Relaxed structures: Fe4Pt5Ni4

Films of Fe4Pt5Ni4 with (101) faces were cut to different thicknesses. Each has the bulk's composition, and bare surfaces. Indices refer to the conventional cell of the ordered crystal (I4/m). The in-plane lattice was held at the bulk's, and all atoms relaxed.

Fe4Pt5Ni4 (I4/m), spin-polarized, relaxed in r2SCAN:
{"group": "I4/m", "cell": {"a": 9.534, "c": 3.761}, "sites": [["Fe", "8h", 0.1409, 0.2397, 0], ["Ni", "8h", 0.0759, 0.6097, 0], ["Pt", "2a", 0, 0, 0], ["Pt", "8h", 0.0495, 0.7959, 0.5]]}

The (101) surface of Fe4Pt5Ni4 (I4/m), 3.4 Å film, spin-polarized, relaxed in PBEsol:
13
Lattice="6.94 0 0 -0.4903 6.9227 0 0 0 16.1533" pbc="T T F"
Ni 2.388 2.343 6.917
Fe 4.721 2.87 6.889
Pt 1.334 0.027 7.208
Pt 5.488 5.338 7.2
Fe 3.337 6.686 7.33
Ni 1.096 4.423 8.011
Pt 5.959 0.914 8.077
Ni 3.393 4.326 8.143
Fe 1.152 2.064 8.823
Pt 3.645 1.8 8.946
Pt 5.941 3.412 8.954
Ni 2.1 6.407 9.236
Fe -0.233 5.88 9.264

The (101) surface of Fe4Pt5Ni4 (I4/m), 3.4 Å film, spin-polarized, relaxed in r2SCAN:
13
Lattice="6.9987 -0.0054 0 -0.4998 6.9809 0 0 0 16.1533" pbc="T T F"
Ni 2.532 2.234 6.924
Fe 4.852 2.916 6.921
Pt 0.802 6.959 7.119
Pt 5.419 5.395 7.153
Fe 3.316 6.848 7.317
Ni 1.129 4.511 8.038
Pt 6.009 0.917 8.077
Ni 3.391 4.309 8.115
Fe 1.203 1.971 8.836
Pt 3.717 1.861 9.035
Pt 6.1 3.419 9
Fe -0.332 5.904 9.233
Ni 1.988 6.586 9.23

The (101) surface of Fe4Pt5Ni4 (I4/m), 6.9 Å film, spin-polarized, relaxed in PBEsol:
26
Lattice="6.94 0 0 -0.4903 6.9227 0 0 0 19.5906" pbc="T T F"
Pt 4.909 5.733 6.609
Ni 2.902 2.802 6.975
Pt 0.579 6.482 7.111
Fe 5.34 3.466 7.424
Fe 3.441 0.172 7.551
Pt 5.944 1.045 7.875
Ni 1.023 4.104 7.972
Ni 3.385 4.7 8.377
Fe 1.457 1.69 8.484
Fe 6.029 5.397 8.857
Pt 3.862 2.242 9.147
Ni 1.549 6.067 9.412
Pt 6.478 3.014 9.677
Pt 3.97 6.65 9.913
Ni 1.959 3.596 10.178
Pt 0.136 0.498 10.444
Fe 4.419 4.266 10.734
Fe 2.541 1.051 11.107
Ni 0.123 4.964 11.214
Ni 2.485 5.56 11.618
Pt 4.994 1.695 11.716
Fe 0.558 2.569 12.039
Fe 5.108 6.197 12.166
Pt 2.929 3.182 12.479
Ni 0.606 6.861 12.616
Pt 5.539 3.931 12.982

The (101) surface of Fe4Pt5Ni4 (I4/m), 10.3 Å film, spin-polarized, relaxed in PBEsol:
39
Lattice="6.94 0 0 -0.4903 6.9227 0 0 0 23.0278" pbc="T T F"
Pt 4.911 5.741 6.607
Ni 2.899 2.808 6.941
Pt 0.575 6.484 7.124
Fe 5.366 3.47 7.398
Fe 3.432 0.161 7.567
Pt 5.94 1.045 7.887
Ni 1.051 4.108 7.945
Ni 3.395 4.701 8.369
Fe 1.458 1.696 8.486
Fe 6.021 5.395 8.862
Pt 3.855 2.272 9.112
Ni 1.531 6.036 9.436
Pt 6.511 3.034 9.655
Pt 3.951 6.635 9.924
Ni 1.978 3.638 10.214
Pt 0.117 0.451 10.468
Fe 4.41 4.302 10.716
Fe 2.469 1.089 11
Ni 0.045 4.968 11.27
Pt 4.979 1.827 11.514
Ni 2.482 5.609 11.758
Fe 0.549 2.565 12.028
Fe 5.058 6.275 12.311
Pt 2.901 3.203 12.56
Ni 1.04 0.016 12.814
Pt 5.517 3.941 13.104
Pt 3.446 0.621 13.373
Ni 0.996 4.541 13.592
Pt 6.103 1.382 13.916
Fe 3.446 5.182 14.166
Fe 1.56 1.958 14.541
Ni 6.072 5.876 14.659
Pt 4.018 2.61 15.141
Ni 1.477 6.469 15.083
Fe 6.526 3.493 15.461
Fe 4.592 0.185 15.63
Pt 1.953 4.093 15.903
Ni 0.119 0.846 16.087
Pt 4.556 4.836 16.421

The (101) surface of Fe4Pt5Ni4 (I4/m), 10.3 Å film, spin-polarized, relaxed in r2SCAN:
39
Lattice="6.9987 -0.0054 0 -0.4998 6.9809 0 0 0 23.0278" pbc="T T F"
Pt 5.089 5.604 6.601
Ni 2.969 3.004 6.857
Pt 0.661 6.547 7.058
Fe 5.359 3.272 7.22
Fe 3.077 6.942 7.52
Pt 6.002 0.964 7.856
Ni 1.094 4.168 7.912
Fe 1.44 1.756 8.348
Ni 3.444 4.698 8.384
Fe 6.17 5.472 8.857
Pt 3.846 2.178 9.037
Ni 1.572 6.061 9.424
Pt 6.508 3.076 9.579
Pt 4.041 6.635 9.957
Ni 1.98 3.624 10.175
Pt 0.169 0.508 10.449
Fe 4.366 4.257 10.69
Fe 2.538 1.028 11.023
Ni 0.056 5.029 11.247
Pt 5.02 1.839 11.514
Ni 2.485 5.635 11.781
Fe 0.502 2.655 12.005
Fe 5.173 6.401 12.338
Pt 2.872 3.175 12.578
Ni 1.061 0.058 12.853
Pt 5.498 4.023 13.07
Pt 3.531 0.602 13.449
Ni 0.968 4.602 13.604
Pt 6.194 1.499 13.99
Fe 3.369 5.186 14.17
Ni 6.096 5.96 14.644
Fe 1.6 1.927 14.68
Ni 1.447 6.495 15.116
Pt 4.037 2.713 15.172
Fe 6.463 3.716 15.508
Fe 4.68 0.405 15.808
Pt 1.88 4.116 15.969
Ni 0.071 0.679 16.17
Pt 4.45 5.054 16.427
